Computed properties of Hf2Ti2Al3 (P6/mmm)

Hf2Ti2Al3 was built from Hf2Zr2Al3 (P6/mmm) by replacing Zr by Ti.

Method
We optimised the atoms and lattice with plane-wave r2SCAN in our DFT code, keeping the symmetry. For comparison we relaxed it with the hybrid HSE06 (our DFT code).

Computing times, on virtual CPUs of a shared AMD EPYC server
Method | k-points | One run
r2SCAN (our DFT code) | 8×8×7 | 20 s on 1 CPU
SCAN (VASP) | 8×8×7 | not given
mBEEF (VASP) | 8×8×7 | not given
HSE06 (our DFT code) | 7×7×6 | 66 s on 4 CPUs
HISS (our DFT code) | 7×7×6 | 64 s on 4 CPUs
PBEsol+DMFT (w2dynamics) | 10×10×8 | not given
One run is the wall time to compute the 7-atom cell from scratch, at fixed geometry with those k-points, plus any analysis of its bands, orbitals and charges, which differs between methods. DMFT's k-points and times are for primitive cells, which can have fewer atoms, and one run covers its bands and all the iterations of its loop.

The resistivity is only the part that phonons cause in a perfect, ordered crystal, by the Boltzmann equation with harmonic phonons and no thermal expansion. In tests, half of 74 compounds measured 1.1 to 2 times r2SCAN's value, or 1.2 to 2.1 times PBEsol's, in part from their defects. A quarter measured more, carbides often several times as much, and a few about a third less than was computed. Spin-orbit coupling is left out, and can matter with Hf: in tests with Ta, W, Re, Ir and Pt, leaving it out put the resistivity 4 to 36% low. The mean over directions is the inverse of the mean conductivity, and is near a polycrystal's value. HSE06 tends to make a metal's bands too wide and its moments too large, so a GGA is often nearer to measurement.

Properties
Property | Method and value
Formation energy (eV/atom) | r2SCAN gives −0.332, HSE06 gives −0.300
Volume per atom (Å³) | r2SCAN gives 17.83, HSE06 gives 17.88
Resistivity from phonons at 300 K (mean over directions), in μΩ cm | r2SCAN gives 23.8
Bulk modulus (GPa) | HSE06 gives 118

It has no band gap in r2SCAN, and the states at the Fermi level are mainly Ti d and Hf d. It has none in HSE06 or HISS either. Dynamical mean-field theory (PBEsol+DMFT in w2dynamics; U = 3.7 eV and J = 0.57 eV on Ti d) describes the paramagnet at 600 K. Such results depend on U and J. The paramagnet is a Fermi liquid. It has a mass enhancement of 1.1 and no large unscreened d moment.

Stability
At 0 K, r2SCAN finds no imaginary vibration in a supercell of 56 atoms.

Structure
The crystal is hexagonal (P6/mmm). Its primitive cell in JSON:
{"lattice_angstrom": [[5.2343, 0.0, 0.0], [-2.6171, 4.533, 0.0], [0.0, 0.0, 5.2598]], "species": ["Al", "Al", "Al", "Ti", "Ti", "Hf", "Hf"], "fractional": [[0.5, 0.0, 0.5], [0.5, 0.5, 0.5], [0.0, 0.5, 0.5], [0.3333, 0.6667, 0.0], [0.6667, 0.3333, 0.0], [0.0, 0.0, 0.2396], [0.0, 0.0, 0.7604]]}